Tetragonal CrCoCuSn from first principles

This crystal was derived from CrCo2In (Fm-3m) by making a 1 + 1 superlattice of Co and Cu (001) planes, then replacing In by Sn.

Method
The geometry is from PBEsol (VASP, 500 eV cutoff) under symmetry constraints. Single-point runs followed with r2SCAN (VASP) and MS1 (VASP).

Computing times, on virtual CPUs of a shared AMD EPYC server
Method | k-points | One run
PBEsol (VASP) | 9×9×6 | not given
r2SCAN (VASP) | 9×9×6 | not given
MS1 (VASP) | 9×9×6 | not given
PBEsol+DMFT (w2dynamics) | 10×10×6 | 10 min on 8 CPUs
One run is the wall time to compute the 8-atom cell from scratch, at fixed geometry with those k-points, plus any analysis of its bands, orbitals and charges, which differs between methods. DMFT's k-points and times are for primitive cells, which can have fewer atoms, and one run covers its bands and all the iterations of its loop.

MS1 is a meta-GGA “made simple”, with one fitted parameter. The density of states is a broadened average over interpolated bands, and can be 20% or more from the value at the Fermi level itself. The spins were started parallel, and another order may lie lower.

Structure
The crystal is tetragonal, P4/nmm (No. 129, origin choice 1), with a = 4.067 Å, c = 6.577 Å. Its sites are Cr 2c (0, 1/2, 0.229); Cu 2b (0, 0, 1/2); Co 2a (0, 0, 0); Sn 2c (1/2, 0, 0.242).

Properties
Property | PBEsol | r2SCAN | MS1
Formation energy (eV/atom) | 0.133 | n/a | n/a
Spin moment per atom (μB) | 0.91 | 1.08 | 1.08
Volume per atom (Å³) | 13.60 | n/a | n/a
Density of states at E_F (states/eV per atom) | 0.77 | 0.52 | 0.57

It has no band gap in PBEsol, and the states at the Fermi level are mainly Cr d and Co d. r2SCAN-L in the program VASP has no result, as it failed a test of convergence. The machine-learned potential SevenNet-l3i5 has no result, as it relaxes the parent to another structure. Dynamical mean-field theory (PBEsol+DMFT in w2dynamics; U = 7.3 eV and J = 0.88 eV on Co d; U = 4.5 eV and J = 0.7 eV on Cr d) describes the paramagnet at 600 K. Such results depend on U and J. The paramagnet is a bad metal, in which d electrons of Cr scatter too strongly to form quasiparticles, so it has no mass enhancement. It has unscreened d moments of up to 3.6 μB.

Stability
In PBEsol it is unstable against its elements.